Relaxed structures: MnAu4Al2

One point defect at a time was put into MnAu4Al2: Al vacancy; Mn vacancy; Mn interstitial. The perfect cell has 28 atoms. Its lattice was held, and the atoms relaxed.

MnAu4Al2 (I4/mmm), spin-polarized, relaxed in PBEsol:
{"group": "I4/mmm", "cell": {"a": 5.807, "c": 7.022}, "sites": [["Al", "4c", 0, 0.5, 0], ["Au", "8f", 0.25, 0.25, 0.25], ["Mn", "2a", 0, 0, 0]]}

A neutral Al vacancy in MnAu4Al2 (I4/mmm), 28-atom cell, spin-polarized, relaxed in PBEsol:
{"group": "Fmmm", "cell": {"a": 11.614, "b": 11.614, "c": 14.043}, "sites": [["Al", "4a", 0, 0, 0], ["Al", "8e", 0.25, 0.25, 0], ["Al", "8f", 0.25, 0.25, 0.25], ["Al", "8i", 0, 0, 0.2533], ["Au", "32p", 0.1231, 0.1236, 0.3783], ["Au", "32p", 0.1256, 0.1251, 0.1265], ["Mn", "8c", 0, 0.25, 0.25], ["Mn", "8g", 0.2492, 0, 0]]}

A neutral Mn vacancy in MnAu4Al2 (I4/mmm), 28-atom cell, spin-polarized, relaxed in PBEsol:
{"group": "I4/mmm", "cell": {"a": 8.213, "c": 14.043}, "sites": [["Al", "8f", 0.25, 0.25, 0.25], ["Al", "8h", 0.2496, 0.2496, 0], ["Au", "16n", 0, 0.2462, 0.1216], ["Au", "16n", 0, 0.2511, 0.3753], ["Mn", "2b", 0, 0, 0.5], ["Mn", "4d", 0, 0.5, 0.25]]}

A neutral Mn interstitial in MnAu4Al2 (I4/mmm), 28-atom cell, spin-polarized, relaxed in PBEsol:
{"group": "I4/mmm", "cell": {"a": 8.213, "c": 14.043}, "sites": [["Al", "8f", 0.25, 0.25, 0.25], ["Al", "8h", 0.2457, 0.2457, 0], ["Au", "16n", 0, 0.2482, 0.1259], ["Au", "16n", 0, 0.2569, 0.3722], ["Mn", "2b", 0, 0, 0.5], ["Mn", "4c", 0, 0.5, 0], ["Mn", "4e", 0, 0, 0.2518]]}
